Crystal record: Mg2La2Ag3AuIn2 (C2)

This crystal was modelled from MgLaAu2Al (I-4m2) by replacing 75% of the Au by Ag in an ordered pattern, then replacing Al by In.

Structure relaxed by r2SCAN in a DFT program. Relaxed separately: the hybrid HSE06, PBEsol and the machine-learned potential SevenNet-0.

Computing times, on virtual CPUs of a shared AMD EPYC server
Method | k-points | One run
r2SCAN | 6×5×6 | 2.4 min on 1 CPU
PBEsol | 6×5×6 | 86 s on 1 CPU
r2SCAN+SOC | 6×5×6 | 98 s on 4 CPUs
HSE06 | 6×5×6 | 1.7 min on 8 CPUs
SevenNet-0 | n/a | under 1 s on 1 CPU
One run is the wall time to compute the 10-atom cell from scratch, at fixed geometry with those k-points, plus any analysis of its bands, orbitals and charges, which differs between methods.

HSE06 tends to make a metal's bands too wide and its moments too large, so a GGA is often nearer to measurement. The density of states is a broadened average over interpolated bands, and can be 20% or more from the value at the Fermi level itself.

Monoclinic, C2 (No. 5), with a = 6.098 Å, b = 12.745 Å, c = 6.138 Å, β = 92.4°
Mg 4c (0.246, 0.2490, 0.246)
In 4c (0.251, 0.2527, 0.748)
La 2a (0, 0.9966, 0), 2b (0, 0.4971, 1/2)
Ag 2a (0, 0.6092, 0), 2b (0, 0.1065, 1/2), 2b (0, 0.8924, 1/2)
Au 2a (0, 0.3947, 0)

Property | r2SCAN | HSE06 | PBEsol | SevenNet-0
Formation energy (eV/atom) | −0.432 | −0.423 | −0.393 | −0.386
Volume per atom (Å³) | 23.83 | 24.09 | 23.11 | 24.19
Bulk modulus (GPa) | n/a | n/a | 70 | 57
Density of states at E_F (states/eV per atom) | 0.61 | 0.50 | 0.61 | n/a
Highest phonon at Γ (cm⁻¹) | 235 | n/a | 245 | 205

It has no band gap in r2SCAN. It has none in HSE06 either. With 7×7×7 k-points in place of 6×5×6, r2SCAN gives a density of states at E_F of 0.66 states/eV per atom.

At 0 K, r2SCAN finds no imaginary vibration at the zone centre.